Relaxed structures: BaLaZnNbO6

A uniaxial stress strained BaLaZnNbO6 along [001]. Positive strain is tensile. Indices refer to the conventional cell of the ordered crystal (P1). The atoms and the rest of the lattice relaxed, so that the only stress is the imposed one.

BaLaZnNbO6 (P1), -1% uniaxial strain along [001], relaxed in PBEsol (GPAW):
10
Lattice="5.6299 0.001 0.0004 -2.7625 4.9502 0.0013 -2.7676 -1.6554 4.664" pbc="T T T"
Ba 0.004 0.005 0.004
O -1.49 2.502 0.233
O 1.392 2.195 0.268
Nb 0.058 3.294 1.177
O 1.705 -0.397 2.265
La -2.758 1.731 2.281
O 1.6 3.919 2.267
O -0.324 1.798 2.471
Zn 0.055 0.011 3.495
O -2.574 2.992 4.436

BaLaZnNbO6 (P1), -2% uniaxial strain along [001], relaxed in PBEsol (GPAW):
10
Lattice="5.573 0.0027 -0.0008 -2.7331 4.9739 -0.009 -2.7412 -1.6748 4.6803" pbc="T T T"
Ba 0.006 0.01 0.001
O -1.486 2.505 0.242
O 1.375 2.205 0.253
Nb 0.057 3.31 1.171
O 1.687 -0.404 2.278
La -2.735 1.734 2.286
O 1.603 3.932 2.255
O -0.305 1.809 2.476
Zn 0.051 0.01 3.5
O -2.561 2.986 4.446

BaLaZnNbO6 (P1), -3% uniaxial strain along [001], relaxed in PBEsol (GPAW):
10
Lattice="5.5162 0.0046 -0.0027 -2.7034 4.9991 -0.0195 -2.7155 -1.6952 4.6968" pbc="T T T"
O 1.358 2.215 0.236
O -1.481 2.509 0.251
Nb 0.056 3.327 1.164
O 1.605 3.945 2.241
O 1.671 -0.41 2.291
La -2.714 1.737 2.292
O -0.285 1.82 2.481
Zn 0.047 0.01 3.503
O -2.548 2.979 4.455
Ba -2.709 -1.68 4.696

BaLaZnNbO6 (P1), -3% uniaxial strain along [001], other dimensions held, relaxed in PBEsol (GPAW):
10
Lattice="5.5162 -0.001 0.0001 -2.7085 4.9288 0.0119 -2.7114 -1.6371 4.6489" pbc="T T T"
O -1.462 2.468 0.238
O 1.375 2.191 0.268
Nb 0.054 3.285 1.181
O 1.652 -0.398 2.255
La -2.711 1.715 2.298
O 1.576 3.933 2.257
O -0.291 1.8 2.483
Zn 0.052 0.014 3.49
O -2.545 2.99 4.418
Ba -2.705 -1.626 4.648
